Relaxed structures: Ag6InSn

In Ag6InSn, every Ag atom was replaced by Cu or Au. Each began in the structure of Ag6InSn, and the atoms and the lattice relaxed within its symmetry.

Cu6InSn (P4/mmm), held on the lattice of Ag6InSn, relaxed in PBE (VASP):
{"group": "P4/mmm", "cell": {"a": 4.29, "c": 8.354}, "sites": [["Cu", "1c", 0.5, 0.5, 0], ["Cu", "1d", 0.5, 0.5, 0.5], ["Cu", "4i", 0, 0.5, 0.2467], ["In", "1b", 0, 0, 0.5], ["Sn", "1a", 0, 0, 0]]}
